Relaxed structures from a DFT study of Li on Hf's site in HfO2 (Pca21)

They can include metastable forms and reference structures, such as a clean host or a free molecule. Learned potentials proposed many of the starting structures, and made any amorphous part.

A periodic cell (Hf63LiO128, atomic moments summing to 0.9 μB), relaxed in r2SCAN:
192
Lattice="0 10.0601 10.1175 0 10.0601 -10.1175 -10.4923 10.0601 0" pbc="T T T"
O -1.298 10.206 -8.812
O -3.88 14.95 -8.809
O -6.459 15.278 -8.849
O -9.059 19.88 -8.8
O -1.884 12.921 -8.357
O -7.145 17.932 -8.309
Hf -0.167 8.926 -7.623
Hf -2.756 11.202 -7.624
Hf -5.434 13.92 -7.568
Hf -8.044 16.277 -7.585
O -1.399 10.269 -6.304
O -4.053 14.918 -6.31
O -6.669 15.271 -6.317
O -9.28 19.929 -6.297
O -0.706 7.901 -5.778
O -3.325 12.242 -5.794
O -5.949 12.909 -5.784
O -8.563 17.267 -5.766
O -3.336 17.279 -5.765
O -5.955 17.954 -5.773
O -0.712 12.945 -5.728
O -8.536 22.274 -5.68
Hf -2.434 8.887 -5.057
Hf -5.042 11.237 -5.074
Hf -7.688 13.897 -5.063
Hf -10.314 16.299 -5.084
Hf -7.699 18.97 -5.062
Hf -10.312 21.305 -5.056
Hf -2.465 13.918 -5.039
Hf -5.083 16.276 -5.041
O -1.186 5.252 -3.787
O -3.83 9.875 -3.803
O -6.454 10.24 -3.817
O -1.206 10.245 -3.787
O -9.064 14.908 -3.807
O -3.838 14.911 -3.781
O -6.459 15.275 -3.787
O -1.207 15.271 -3.78
O -9.08 19.932 -3.784
O -3.822 19.929 -3.802
O -6.447 20.323 -3.797
O -9.07 24.972 -3.777
O -4.543 12.234 -3.257
O -7.159 12.901 -3.261
O -9.776 17.265 -3.255
O -1.903 17.925 -3.286
O -1.92 7.873 -3.245
O -1.932 12.916 -3.232
O -4.547 17.271 -3.237
O -7.16 17.967 -3.241
O -9.8 22.291 -3.219
O -7.157 22.99 -3.221
Hf -0.065 3.896 -2.647
Hf -8.028 11.128 -2.624
Hf -2.774 6.186 -2.49
Hf -5.408 8.88 -2.535
Hf -0.175 8.884 -2.535
Hf -2.796 11.232 -2.522
Hf -5.431 13.913 -2.529
Hf -0.179 13.917 -2.512
Hf -8.031 16.301 -2.529
Hf -2.79 16.276 -2.523
Hf -5.412 18.968 -2.524
Hf -8.049 21.302 -2.53
O -1.504 20.202 -1.357
O -4.032 9.858 -1.268
O -1.42 10.226 -1.265
O -6.63 10.32 -1.279
O -9.264 14.933 -1.277
O -4.049 14.89 -1.252
O -6.636 15.323 -1.261
O -1.428 15.275 -1.255
O -9.299 19.926 -1.266
O -4.075 19.986 -1.272
O -6.68 20.316 -1.271
O -9.295 24.958 -1.254
O -1.388 4.918 -1.239
O -10.193 12.572 -0.853
O -0.737 7.809 -0.76
O -8.802 12.358 -0.792
O -3.308 7.17 -0.695
O -5.953 7.92 -0.741
O -3.365 12.242 -0.727
O -6.063 12.902 -0.728
O -0.725 12.905 -0.717
O -8.573 17.27 -0.712
O -3.327 17.279 -0.731
O -0.688 17.937 -0.707
O -5.946 17.968 -0.709
O -8.57 22.292 -0.71
O -3.203 22.322 -0.725
O -5.924 22.987 -0.716
O -8.556 27.298 -0.68
Hf -5.124 6.254 0.016
Hf -7.746 8.944 -0.011
Hf -2.461 8.886 0.002
Hf -5.084 11.23 -0.003
Hf -2.456 13.917 0.009
Hf -10.316 16.251 0.024
Hf -5.034 16.298 -0.004
Hf -7.696 18.954 -0.004
Hf -2.419 18.983 0.013
Hf -10.32 21.296 -0.003
Hf -5.071 21.302 0.002
Hf -7.699 23.984 0.002
Hf -10.317 26.326 0.026
Hf -2.606 3.917 0.123
Hf -7.632 14.043 0.057
Li -10.356 11.106 0.46
O -3.837 9.885 1.249
O -1.209 10.24 1.245
O -6.461 10.255 1.248
O -9.076 19.933 1.244
O -6.451 20.323 1.248
O -1.245 5.245 1.265
O -9.086 14.91 1.276
O -3.833 14.904 1.276
O -6.458 15.301 1.261
O -1.205 15.255 1.27
O -3.869 19.929 1.253
O -9.07 24.947 1.273
O -4.537 7.235 1.811
O -1.92 7.904 1.809
O -4.544 12.24 1.811
O -7.154 12.93 1.78
O -1.916 12.907 1.812
O -9.788 17.266 1.794
O -4.539 17.259 1.816
O -1.901 17.901 1.807
O -7.169 17.962 1.826
O -9.788 22.284 1.809
O -4.492 22.343 1.764
O -7.149 22.972 1.804
O -9.793 27.302 1.837
O -9.761 12.255 2.051
Hf -5.441 8.903 2.533
Hf -0.172 8.891 2.515
Hf -8.083 11.238 2.532
Hf -2.802 11.234 2.527
Hf -0.164 13.914 2.534
Hf -2.784 16.262 2.542
Hf -5.407 18.953 2.517
Hf -8.034 21.289 2.509
Hf -0.177 3.851 2.576
Hf -2.798 6.247 2.571
Hf -5.414 13.911 2.553
Hf -8.05 16.282 2.563
O -9.267 19.923 3.747
O -1.437 5.228 3.816
O -4.034 9.884 3.785
O -6.654 10.256 3.793
O -1.402 10.251 3.768
O -9.286 14.919 3.817
O -4.035 14.892 3.82
O -6.659 15.282 3.79
O -1.416 15.271 3.803
O -4.014 19.93 3.777
O -6.64 20.308 3.774
O -9.289 24.964 3.799
O -0.701 7.883 4.311
O -3.31 12.236 4.345
O -5.941 12.924 4.343
O -0.697 12.923 4.344
O -8.577 17.267 4.339
O -3.321 17.262 4.348
O -5.931 17.94 4.336
O -8.564 22.292 4.3
Hf -7.672 18.933 5.027
Hf -10.316 21.272 5.004
Hf -2.43 8.89 5.068
Hf -5.066 11.236 5.061
Hf -7.692 13.924 5.085
Hf -2.436 13.911 5.079
Hf -10.331 16.277 5.098
Hf -5.054 16.263 5.075
O -9.068 19.934 6.232
O -1.179 10.255 6.288
O -6.432 15.279 6.326
O -3.793 14.902 6.357
O -7.146 17.946 6.85
O -9.715 22.302 6.773
O -4.517 12.255 6.861
O -1.819 12.903 6.897
O -9.784 17.277 6.885
O -4.509 17.251 6.894
Hf -2.764 11.224 7.577
Hf -5.413 13.92 7.597
Hf -8.054 16.286 7.611
Hf -0.158 8.934 7.654
O -9.118 19.849 8.737
O -4.077 14.931 8.89
O -6.674 15.285 8.858

A periodic cell (Hf63LiO128, charge +2, atomic moments summing to 0.9 μB), relaxed in r2SCAN:
192
Lattice="0 10.0601 10.1175 0 10.0601 -10.1175 -10.4923 10.0601 0" pbc="T T T"
O -1.298 10.208 -8.813
O -3.849 14.929 -8.836
O -6.454 15.278 -8.843
O -9.047 19.902 -8.793
O -1.907 12.97 -8.258
O -7.166 17.932 -8.307
Hf -0.165 8.947 -7.613
Hf -2.759 11.217 -7.616
Hf -5.426 13.915 -7.567
Hf -8.043 16.253 -7.571
O -1.396 10.271 -6.303
O -4.054 14.918 -6.313
O -6.671 15.271 -6.308
O -9.287 19.964 -6.309
O -8.638 22.35 -5.898
O -0.7 7.899 -5.778
O -3.327 12.233 -5.775
O -5.954 12.913 -5.771
O -0.715 12.93 -5.801
O -8.574 17.263 -5.762
O -3.346 17.282 -5.767
O -5.957 17.948 -5.773
Hf -2.436 8.881 -5.055
Hf -5.036 11.238 -5.076
Hf -10.326 16.288 -5.061
Hf -7.695 13.899 -5.047
Hf -2.474 13.907 -5.035
Hf -5.085 16.269 -5.035
Hf -7.7 18.941 -5.042
Hf -10.332 21.305 -5.044
O -1.181 5.223 -3.771
O -3.829 9.868 -3.796
O -6.447 10.225 -3.829
O -1.209 10.24 -3.783
O -9.079 14.894 -3.782
O -3.84 14.9 -3.783
O -6.462 15.258 -3.777
O -1.209 15.26 -3.778
O -9.076 19.942 -3.793
O -3.818 19.927 -3.788
O -6.445 20.306 -3.799
O -9.067 24.979 -3.769
O -1.917 12.903 -3.252
O -1.886 17.92 -3.278
O -9.774 22.314 -3.271
O -7.155 22.965 -3.268
O -1.914 7.863 -3.247
O -4.552 12.229 -3.246
O -7.177 12.891 -3.228
O -9.776 17.256 -3.233
O -4.542 17.263 -3.232
O -7.158 17.947 -3.242
Hf -7.989 11.082 -2.679
Hf -0.083 3.873 -2.582
Hf -2.769 6.176 -2.486
Hf -5.396 8.865 -2.522
Hf -0.178 8.884 -2.525
Hf -2.801 11.23 -2.522
Hf -5.439 13.903 -2.515
Hf -0.172 13.917 -2.509
Hf -8.024 16.277 -2.529
Hf -2.789 16.264 -2.529
Hf -5.41 18.96 -2.517
Hf -8.042 21.296 -2.522
O -4.036 9.866 -1.259
O -1.425 10.234 -1.261
O -6.643 10.297 -1.283
O -1.42 15.281 -1.251
O -9.296 19.925 -1.266
O -4.071 19.978 -1.262
O -1.494 20.195 -1.333
O -6.678 20.311 -1.271
O -1.373 5.044 -1.23
O -9.207 14.83 -1.236
O -4.043 14.882 -1.25
O -6.61 15.342 -1.25
O -9.287 24.966 -1.249
O -3.317 7.182 -0.7
O -0.725 7.842 -0.733
O -5.958 7.906 -0.729
O -3.392 12.257 -0.728
O -6.152 12.879 -0.724
O -0.733 12.904 -0.723
O -8.57 17.239 -0.709
O -3.322 17.273 -0.735
O -5.944 17.972 -0.7
O -0.681 17.954 -0.693
O -8.582 22.302 -0.724
O -3.212 22.309 -0.692
O -5.939 22.98 -0.725
O -8.574 27.333 -0.702
O -0.288 2.711 -0.508
Li -0.044 0.669 -0.07
Hf -5.105 6.222 -0.002
Hf -7.746 8.942 -0.015
Hf -2.462 8.888 0.009
Hf -5.084 11.234 -0.003
Hf -2.457 13.92 0.014
Hf -10.303 16.274 0.019
Hf -5.024 16.3 -0.008
Hf -7.698 18.955 -0.001
Hf -2.447 18.975 0.011
Hf -10.322 21.296 0.004
Hf -5.074 21.306 0.01
Hf -7.7 23.98 0.011
Hf -10.323 26.324 0.016
Hf -2.518 3.886 0.117
Hf -7.62 14.108 0.102
O -9.538 12.569 0.21
O -9.078 19.945 1.248
O -6.46 20.325 1.246
O -1.232 5.28 1.292
O -3.845 9.884 1.258
O -6.455 10.245 1.258
O -1.218 10.256 1.256
O -3.842 14.9 1.282
O -9.092 14.962 1.329
O -6.46 15.306 1.277
O -1.207 15.267 1.278
O -3.868 19.925 1.259
O -9.076 24.96 1.277
O -9.782 12.358 1.627
O -4.56 7.219 1.809
O -1.942 7.918 1.826
O -4.561 12.239 1.809
O -7.195 12.904 1.768
O -1.924 12.915 1.823
O -9.796 17.298 1.799
O -4.516 17.271 1.811
O -1.881 17.891 1.808
O -7.164 17.967 1.825
O -9.788 22.296 1.816
O -4.508 22.32 1.79
O -7.157 22.979 1.812
O -9.79 27.325 1.828
Hf -5.421 8.892 2.542
Hf -0.181 8.912 2.526
Hf -7.997 11.166 2.532
Hf -2.805 11.236 2.536
Hf -0.171 13.913 2.547
Hf -5.403 18.966 2.513
Hf -8.04 21.294 2.522
Hf -0.236 4.002 2.615
Hf -2.826 6.256 2.561
Hf -5.422 13.901 2.567
Hf -2.796 16.237 2.556
Hf -8.06 16.322 2.592
O -1.446 5.248 3.821
O -4.043 9.886 3.796
O -6.668 10.24 3.79
O -1.41 10.266 3.789
O -4.051 14.889 3.819
O -9.325 14.964 3.846
O -6.687 15.262 3.798
O -1.425 15.264 3.819
O -9.276 19.94 3.759
O -4.008 19.928 3.78
O -6.633 20.309 3.77
O -9.292 24.963 3.808
O -0.706 7.898 4.324
O -5.976 12.893 4.331
O -3.324 17.256 4.348
O -5.94 17.926 4.318
O -3.32 12.243 4.354
O -0.69 12.923 4.376
O -8.591 17.283 4.358
O -8.565 22.279 4.35
Hf -7.662 18.932 5.012
Hf -10.319 21.281 5.043
Hf -2.434 8.892 5.074
Hf -5.058 11.239 5.085
Hf -7.719 13.918 5.071
Hf -2.433 13.905 5.102
Hf -10.343 16.312 5.136
Hf -5.063 16.261 5.082
O -9.072 19.895 6.239
O -1.184 10.254 6.312
O -6.441 15.272 6.326
O -3.801 14.9 6.35
O -4.511 12.249 6.871
O -1.831 12.907 6.941
O -4.515 17.247 6.892
O -9.78 17.277 6.909
O -7.145 17.948 6.851
O -9.715 22.268 6.915
Hf -0.155 8.931 7.647
Hf -2.767 11.216 7.6
Hf -5.412 13.917 7.595
Hf -8.038 16.278 7.611
O -9.159 19.986 8.78
O -4.049 14.907 8.877
O -6.665 15.28 8.861

A periodic cell (Hf63LiO128, charge -1), relaxed in r2SCAN:
192
Lattice="0 10.0601 10.1175 0 10.0601 -10.1175 -10.4923 10.0601 0" pbc="T T T"
O -1.295 10.215 -8.828
O -3.874 14.947 -8.818
O -6.458 15.281 -8.849
O -9.062 19.891 -8.8
O -1.895 12.933 -8.34
O -7.15 17.933 -8.306
Hf -0.17 8.939 -7.633
Hf -2.755 11.206 -7.631
Hf -5.436 13.921 -7.569
Hf -8.049 16.282 -7.579
O -1.399 10.272 -6.312
O -4.056 14.92 -6.315
O -6.678 15.267 -6.315
O -9.284 19.928 -6.296
O -0.708 7.901 -5.778
O -3.324 12.242 -5.792
O -5.949 12.911 -5.786
O -8.566 17.267 -5.764
O -3.339 17.282 -5.771
O -5.959 17.952 -5.775
O -0.71 12.951 -5.723
O -8.53 22.269 -5.662
Hf -2.433 8.888 -5.061
Hf -5.051 11.237 -5.069
Hf -7.701 13.893 -5.053
Hf -10.325 16.295 -5.068
Hf -7.703 18.97 -5.061
Hf -10.311 21.31 -5.058
Hf -2.465 13.92 -5.042
Hf -5.085 16.276 -5.044
O -1.184 5.241 -3.777
O -3.83 9.877 -3.805
O -6.458 10.242 -3.814
O -1.209 10.25 -3.792
O -9.059 14.916 -3.796
O -3.838 14.916 -3.785
O -6.457 15.283 -3.788
O -1.207 15.273 -3.782
O -9.081 19.938 -3.785
O -3.825 19.932 -3.802
O -6.45 20.331 -3.797
O -9.073 24.974 -3.778
O -4.542 12.238 -3.258
O -7.149 12.903 -3.267
O -9.778 17.28 -3.259
O -1.907 17.92 -3.296
O -1.921 7.876 -3.248
O -1.935 12.921 -3.232
O -4.552 17.276 -3.242
O -7.163 17.978 -3.243
O -9.805 22.296 -3.216
O -7.16 22.998 -3.217
Hf -0.046 3.846 -2.594
Hf -8.08 11.161 -2.584
Hf -2.768 6.182 -2.493
Hf -5.42 8.887 -2.536
Hf -0.178 8.891 -2.537
Hf -2.803 11.237 -2.526
Hf -5.441 13.913 -2.531
Hf -0.183 13.923 -2.516
Hf -8.035 16.304 -2.527
Hf -2.797 16.282 -2.524
Hf -5.417 18.971 -2.525
Hf -8.053 21.308 -2.533
O -1.535 20.167 -1.375
O -4.043 9.866 -1.269
O -1.43 10.234 -1.268
O -6.647 10.318 -1.273
O -4.059 14.894 -1.252
O -9.269 14.999 -1.285
O -6.651 15.316 -1.261
O -1.435 15.276 -1.258
O -9.306 19.94 -1.27
O -4.092 19.992 -1.271
O -6.687 20.322 -1.272
O -9.3 24.96 -1.254
O -1.408 4.965 -1.236
O -8.808 12.443 -0.871
O -10.293 12.657 -0.853
O -0.74 7.829 -0.758
O -3.314 7.178 -0.698
O -5.961 7.921 -0.741
O -3.369 12.247 -0.729
O -6.063 12.904 -0.729
O -0.729 12.912 -0.72
O -8.58 17.298 -0.713
O -3.337 17.279 -0.733
O -0.695 17.929 -0.707
O -5.951 17.968 -0.713
O -8.571 22.3 -0.712
O -3.202 22.321 -0.72
O -5.925 22.991 -0.719
O -8.56 27.296 -0.681
Hf -5.122 6.256 0.011
Hf -7.758 8.948 -0.012
Hf -2.467 8.891 -0.001
Hf -5.096 11.235 -0.005
Hf -2.464 13.922 0.006
Hf -7.678 14.016 0.032
Hf -10.325 16.261 0.019
Hf -5.053 16.293 -0.001
Hf -7.698 18.962 -0.004
Hf -2.43 18.98 0.013
Hf -10.325 21.303 -0.007
Hf -5.071 21.309 0.003
Hf -7.699 23.99 0.001
Hf -10.319 26.33 0.027
Hf -2.585 3.918 0.117
Li -10.308 11.126 0.37
O -3.84 9.889 1.25
O -1.212 10.246 1.24
O -6.463 10.253 1.25
O -9.081 19.938 1.24
O -6.448 20.327 1.247
O -1.246 5.252 1.267
O -9.093 14.917 1.273
O -3.837 14.909 1.274
O -6.464 15.308 1.265
O -1.209 15.259 1.27
O -3.869 19.932 1.253
O -9.069 24.951 1.276
O -4.54 7.234 1.808
O -1.924 7.906 1.805
O -4.551 12.246 1.809
O -7.165 12.931 1.778
O -1.923 12.91 1.804
O -9.789 17.272 1.799
O -4.54 17.265 1.816
O -1.903 17.907 1.811
O -7.171 17.968 1.825
O -9.792 22.292 1.797
O -4.497 22.34 1.77
O -7.148 22.974 1.792
O -9.795 27.311 1.832
O -9.763 12.25 2.073
Hf -5.446 8.903 2.531
Hf -0.175 8.896 2.514
Hf -8.087 11.244 2.535
Hf -2.807 11.24 2.528
Hf -5.427 13.923 2.543
Hf -0.17 13.917 2.534
Hf -2.789 16.265 2.543
Hf -5.409 18.956 2.518
Hf -8.036 21.293 2.501
Hf -0.176 3.847 2.566
Hf -2.798 6.245 2.566
Hf -8.048 16.282 2.554
O -9.267 19.925 3.746
O -1.438 5.233 3.816
O -4.041 9.887 3.784
O -1.411 10.247 3.761
O -6.657 10.254 3.794
O -9.286 14.918 3.814
O -4.042 14.898 3.817
O -6.663 15.287 3.794
O -1.423 15.273 3.806
O -4.016 19.933 3.777
O -6.644 20.312 3.773
O -9.303 24.969 3.804
O -0.702 7.885 4.308
O -3.315 12.239 4.348
O -5.945 12.928 4.34
O -0.709 12.918 4.325
O -8.576 17.269 4.342
O -3.324 17.266 4.346
O -5.934 17.946 4.337
O -8.562 22.301 4.264
Hf -7.679 18.944 5.035
Hf -10.309 21.281 5.003
Hf -2.432 8.894 5.065
Hf -5.071 11.242 5.059
Hf -7.694 13.927 5.085
Hf -2.429 13.911 5.09
Hf -10.33 16.279 5.093
Hf -5.058 16.269 5.076
O -9.075 19.937 6.244
O -1.184 10.257 6.28
O -6.435 15.283 6.326
O -3.799 14.906 6.354
O -9.703 22.317 6.704
O -4.523 12.258 6.861
O -1.829 12.904 6.899
O -9.789 17.275 6.885
O -4.517 17.258 6.892
O -7.154 17.946 6.851
Hf -2.763 11.224 7.579
Hf -5.414 13.925 7.595
Hf -8.059 16.289 7.611
Hf -0.166 8.935 7.651
O -9.149 19.848 8.754
O -4.077 14.932 8.886
O -6.675 15.288 8.857

A periodic cell (Hf31LiO64, charge +2, net moment 1 μB), relaxed in HSE06:
96
Lattice="10.4923 0 0 5.2462 -10.0601 0 5.2462 0 -10.1175" pbc="T T T"
Hf 13.294 -1.155 -10.113
Hf 18.476 -6.181 -10.03
Hf 13.353 -6.026 -10.033
O 11.456 -7.545 -9.926
O 14.531 -9.892 -8.901
O 11.884 -0.173 -8.881
O 19.71 -9.91 -8.846
O 17.105 -5.253 -8.836
O 11.869 -5.152 -8.803
O 14.512 -4.841 -8.836
O 9.22 -4.742 -8.826
O 6.734 -0.292 -8.801
O 11.209 -7.767 -8.545
O 13.798 -7.234 -8.364
O 16.45 -7.884 -8.325
O 8.578 -7.134 -8.269
O 5.966 -2.878 -8.289
O 11.115 -2.819 -8.336
O 8.561 -2.183 -8.324
O 13.805 -2.21 -8.305
Hf 12.988 -8.962 -7.61
Hf 18.253 -8.898 -7.635
Hf 15.537 -6.252 -7.553
Hf 5.068 -1.135 -7.642
Hf 10.394 -1.1 -7.586
Hf 10.266 -6.068 -7.526
Hf 7.611 -3.93 -7.526
Hf 12.92 -3.826 -7.525
O 14.354 -9.867 -6.364
O 11.753 -0.172 -6.366
O 9.124 -9.858 -6.334
O 6.423 -5.235 -6.311
O 11.659 -5.178 -6.264
O 14.278 -4.873 -6.31
O 9.048 -4.841 -6.284
O 6.473 -0.171 -6.338
O 12.376 -7.848 -5.902
O 7.178 -7.906 -5.772
O 9.793 -7.211 -5.823
O 15.016 -7.216 -5.763
O 7.16 -2.865 -5.772
O 12.384 -2.845 -5.774
O 4.544 -2.191 -5.816
O 9.8 -2.154 -5.809
Hf 10.695 -8.882 -5.077
Hf 15.933 -8.89 -5.073
Hf 5.397 -3.849 -5.051
Hf 8.066 -1.186 -5.058
Hf 13.331 -1.202 -5.11
Hf 8.047 -6.254 -5.026
Hf 13.263 -6.218 -5.019
Hf 10.646 -3.804 -4.982
O 11.904 -0.236 -3.885
O 9.294 -9.905 -3.836
O 14.543 -9.87 -3.836
O 6.659 -5.234 -3.79
O 11.923 -5.216 -3.754
O 9.29 -4.884 -3.77
O 14.543 -4.849 -3.781
O 6.666 -0.204 -3.808
O 11.231 -7.868 -3.288
O 3.347 -2.18 -3.266
O 8.625 -2.207 -3.296
O 6.03 -7.917 -3.227
O 8.589 -7.242 -3.24
O 13.893 -7.222 -3.194
O 5.97 -2.882 -3.243
O 11.22 -2.869 -3.193
Hf 7.751 -9.033 -2.702
Hf 5.16 -6.203 -2.584
Hf 12.968 -8.92 -2.537
Hf 10.329 -6.215 -2.512
Hf 12.969 -3.868 -2.502
Hf 7.731 -3.849 -2.535
Hf 5.107 -1.194 -2.534
Hf 10.338 -1.127 -2.495
O 14.244 -9.984 -1.356
O 9.097 -9.816 -1.31
O 6.542 -5.293 -1.252
O 6.427 -0.166 -1.27
O 1.332 -0.123 -1.347
O 11.711 -5.236 -1.226
O 3.889 -5.001 -1.238
O 9.138 -4.779 -1.246
O 12.467 -7.867 -0.712
O 9.618 -7.236 -0.737
O 1.95 -2.879 -0.705
O 7.159 -2.878 -0.735
O 4.508 -2.188 -0.745
O 9.835 -2.131 -0.689
O 4.987 -7.337 -0.508
Li 5.185 -9.363 -0.103
Hf 2.744 -1.093 -0.109
Hf 10.67 -8.877 -0.01
Hf 5.427 -3.845 -0.022
Hf 10.686 -3.814 0

A periodic cell (Hf31LiO64, charge +1), relaxed in HSE06:
96
Lattice="10.4923 0 0 5.2462 -10.0601 0 5.2462 0 -10.1175" pbc="T T T"
Hf 15.939 -3.816 -10.115
Hf 13.285 -1.147 -10.112
Hf 18.474 -6.179 -10.009
Hf 13.355 -6.028 -10.023
O 11.453 -7.558 -9.914
O 14.519 -9.855 -8.894
O 19.681 -9.895 -8.855
O 11.851 -0.179 -8.894
O 11.893 -5.159 -8.798
O 17.142 -5.2 -8.828
O 9.264 -4.783 -8.838
O 14.53 -4.841 -8.837
O 6.67 -0.201 -8.829
O 11.208 -7.745 -8.527
O 13.805 -7.218 -8.352
O 16.46 -7.862 -8.349
O 8.579 -7.141 -8.255
O 5.949 -2.855 -8.301
O 11.198 -2.843 -8.333
O 13.823 -2.191 -8.312
O 8.572 -2.135 -8.295
Hf 5.08 -1.105 -7.663
Hf 12.982 -8.957 -7.619
Hf 18.229 -8.909 -7.643
Hf 7.684 -3.792 -7.567
Hf 10.328 -1.168 -7.621
Hf 15.573 -6.228 -7.546
Hf 10.271 -6.063 -7.521
Hf 12.938 -3.81 -7.532
O 14.352 -9.863 -6.358
O 11.742 -0.189 -6.382
O 9.122 -9.847 -6.338
O 6.44 -5.215 -6.311
O 11.674 -5.179 -6.263
O 14.299 -4.871 -6.309
O 9.059 -4.818 -6.297
O 6.475 -0.164 -6.338
O 12.374 -7.851 -5.887
O 7.169 -7.906 -5.782
O 9.79 -7.196 -5.806
O 15.026 -7.211 -5.764
O 7.166 -2.858 -5.754
O 12.397 -2.856 -5.76
O 4.549 -2.181 -5.825
O 9.806 -2.158 -5.796
Hf 10.687 -8.881 -5.074
Hf 15.93 -8.908 -5.094
Hf 8.034 -6.236 -5.053
Hf 5.407 -3.845 -5.063
Hf 8.067 -1.174 -5.061
Hf 13.331 -1.197 -5.122
Hf 13.271 -6.215 -5.028
Hf 10.654 -3.813 -4.982
O 11.906 -0.235 -3.891
O 9.29 -9.909 -3.829
O 14.55 -9.87 -3.831
O 6.66 -5.235 -3.786
O 11.927 -5.219 -3.753
O 9.286 -4.887 -3.776
O 14.549 -4.853 -3.784
O 6.666 -0.198 -3.811
O 11.224 -7.876 -3.278
O 3.344 -2.191 -3.276
O 8.623 -2.204 -3.294
O 6.025 -7.928 -3.22
O 8.576 -7.243 -3.245
O 13.894 -7.221 -3.197
O 5.968 -2.883 -3.242
O 11.22 -2.877 -3.183
Hf 7.747 -9.047 -2.685
Hf 5.163 -6.206 -2.582
Hf 12.97 -8.921 -2.535
Hf 10.319 -6.22 -2.516
Hf 12.975 -3.875 -2.494
Hf 7.728 -3.845 -2.539
Hf 5.093 -1.204 -2.527
Hf 10.347 -1.126 -2.484
O 14.243 -9.986 -1.355
O 1.33 -0.142 -1.35
O 9.086 -9.839 -1.289
O 6.423 -0.162 -1.281
O 6.539 -5.296 -1.245
O 11.701 -5.245 -1.226
O 3.884 -5.014 -1.239
O 9.132 -4.783 -1.247
O 12.467 -7.868 -0.714
O 9.603 -7.242 -0.748
O 1.961 -2.892 -0.693
O 7.169 -2.879 -0.741
O 4.523 -2.193 -0.749
O 9.833 -2.134 -0.688
O 4.981 -7.355 -0.502
Li 5.19 -9.351 -0.088
Hf 10.66 -8.881 -0.019
Hf 5.433 -3.841 -0.005
Hf 2.74 -1.116 -0.018

A periodic cell (Hf31LiO64, net moment 1 μB), relaxed in HSE06:
96
Lattice="10.4923 0 0 5.2462 -10.0601 0 5.2462 0 -10.1175" pbc="T T T"
Hf 13.34 -6.062 -10.057
Hf 10.65 -3.851 -10.095
Hf 15.892 -3.796 -10.092
Hf 18.363 -6.145 -9.999
Li 10.607 -9.061 -9.603
O 14.498 -9.856 -8.894
O 11.84 -0.184 -8.886
O 19.664 -9.913 -8.825
O 11.877 -5.213 -8.83
O 17.091 -5.185 -8.798
O 9.231 -4.817 -8.849
O 14.504 -4.836 -8.841
O 6.65 -0.233 -8.815
O 16.469 -7.844 -8.354
O 8.606 -7.198 -8.367
O 13.822 -7.197 -8.33
O 5.933 -2.859 -8.276
O 11.18 -2.863 -8.317
O 8.57 -2.154 -8.296
O 13.815 -2.208 -8.31
O 11.205 -7.877 -8.066
Hf 12.887 -8.887 -7.597
Hf 18.213 -8.917 -7.64
Hf 7.699 -3.807 -7.551
Hf 10.297 -1.16 -7.617
Hf 5.065 -1.123 -7.627
Hf 10.314 -6.205 -7.544
Hf 15.547 -6.215 -7.54
Hf 12.918 -3.832 -7.548
O 14.352 -9.861 -6.358
O 11.731 -0.197 -6.383
O 9.101 -9.843 -6.315
O 6.443 -5.205 -6.307
O 11.692 -5.222 -6.27
O 9.06 -4.833 -6.293
O 14.307 -4.843 -6.31
O 6.466 -0.192 -6.305
O 7.164 -7.883 -5.826
O 15.041 -7.178 -5.752
O 12.391 -2.865 -5.764
O 7.162 -2.848 -5.75
O 4.532 -2.159 -5.794
O 9.791 -2.166 -5.79
O 12.458 -7.924 -5.666
O 9.779 -7.172 -5.722
Hf 10.676 -8.879 -5.063
Hf 15.914 -8.905 -5.116
Hf 5.406 -3.823 -5.077
Hf 13.294 -1.183 -5.098
Hf 8.055 -1.146 -5.063
Hf 8.028 -6.222 -5.048
Hf 13.275 -6.204 -5.014
Hf 10.644 -3.837 -5.011
O 11.881 -0.195 -3.89
O 9.257 -9.883 -3.805
O 14.528 -9.849 -3.838
O 6.649 -5.199 -3.796
O 9.268 -4.855 -3.773
O 14.527 -4.804 -3.781
O 6.638 -0.205 -3.791
O 11.907 -5.223 -3.743
O 5.995 -7.892 -3.312
O 3.311 -2.177 -3.26
O 8.595 -2.18 -3.283
O 11.178 -7.89 -3.22
O 8.543 -7.213 -3.221
O 13.89 -7.197 -3.182
O 5.943 -2.86 -3.245
O 11.206 -2.87 -3.19
Hf 5.162 -6.158 -2.65
Hf 7.697 -9.004 -2.634
Hf 12.955 -8.901 -2.547
Hf 10.289 -6.214 -2.521
Hf 12.931 -3.852 -2.485
Hf 7.704 -3.807 -2.525
Hf 5.066 -1.181 -2.525
Hf 10.323 -1.103 -2.48
O 14.224 -9.962 -1.363
O 1.367 -0.288 -1.382
O 9.082 -9.818 -1.272
O 6.466 -5.222 -1.259
O 6.41 -0.163 -1.269
O 11.647 -5.223 -1.218
O 3.863 -5.144 -1.231
O 9.084 -4.785 -1.244
O 5.592 -7.627 -0.805
O 4.492 -2.222 -0.768
O 12.478 -7.866 -0.718
O 6.89 -7.801 -0.697
O 9.677 -7.208 -0.72
O 7.147 -2.851 -0.723
O 9.804 -2.14 -0.703
O 1.96 -2.938 -0.649
Hf 10.646 -8.885 -0.01
Hf 2.733 -1.119 -0.012
Hf 8.043 -1.125 0
